Relaxed structures: TiO2

The outermost plane of O on both faces of a (001) film of TiO2 was replaced by S or Se. The film has 12 atoms in its cell. They relaxed, at the in-plane lattice that an earlier step gave it.

A (001) film of TiO2, about 9 Å thick, relaxed in PBEsol (VASP):
12
Lattice="5.9062 0 0 0 3.7159 0 0 0 20.5705" pbc="T T F"
O 3.029 0.929 6.41
Ti 3.015 2.787 6.986
O 1.564 2.787 8.027
O 4.464 2.787 8.064
Ti 0.058 2.787 9.053
O 0.159 0.929 9.549
O 5.747 2.787 11.021
Ti 5.848 0.929 11.518
O 1.442 0.929 12.507
O 4.342 0.929 12.543
Ti 2.891 0.929 13.584
O 2.877 2.787 14.16

A (001) film of TiO2, about 9 Å thick, with S for the outermost O, relaxed in PBEsol (VASP):
12
Lattice="5.9062 0 0 0 3.7159 0 0 0 20.7499" pbc="T T F"
S 3.004 0.929 5.751
Ti 3.002 2.787 7.078
O 1.561 2.787 8.14
O 4.458 2.787 8.137
Ti 0.047 2.787 9.141
O 0.102 0.929 9.626
O 5.804 2.787 11.124
Ti 5.859 0.929 11.609
O 1.448 0.929 12.613
O 4.345 0.929 12.61
Ti 2.905 0.929 13.672
S 2.902 2.787 14.999

A (001) film of TiO2, about 9 Å thick, with Se for the outermost O, relaxed in PBEsol (VASP):
12
Lattice="5.9062 0 0 0 3.7159 0 0 0 20.7499" pbc="T T F"
Se 3.006 0.929 5.561
Ti 3.004 2.787 7.079
O 1.56 2.787 8.134
O 4.465 2.787 8.132
Ti 0.049 2.787 9.141
O 0.11 0.929 9.626
O 5.797 2.787 11.124
Ti 5.857 0.929 11.609
O 1.441 0.929 12.618
O 4.346 0.929 12.616
Ti 2.902 0.929 13.671
Se 2.9 2.787 15.189
